Relaxed structures: Sn3SiO8

In Sn3SiO8, every Sn atom was replaced by Ti, Ge, Zr or Hf. Each began in the structure of Sn3SiO8, and the atoms and the lattice relaxed within its symmetry.

Hf3SiO8 (R-3), unstable to distortion according to a learned potential, relaxed in PBEsol (VASP):
{"group": "R-3", "cell": {"a": 6.884, "c": 8.941}, "sites": [["Hf", "9d", 0, 0.5, 0.5], ["O", "6c", 0, 0, 0.1527], ["O", "18f", 0.0737, 0.4983, 0.2708], ["Si", "3b", 0, 0, 0.5]]}

Ge3SiO8 (R-3), held on the lattice of Sn3SiO8, relaxed in PBEsol (VASP):
{"group": "R-3", "cell": {"a": 6.907, "c": 8.818}, "sites": [["Ge", "9d", 0, 0.5, 0.5], ["O", "6c", 0, 0, 0.1525], ["O", "18f", 0.0483, 0.2602, 0.6094], ["Si", "3b", 0, 0, 0.5]]}
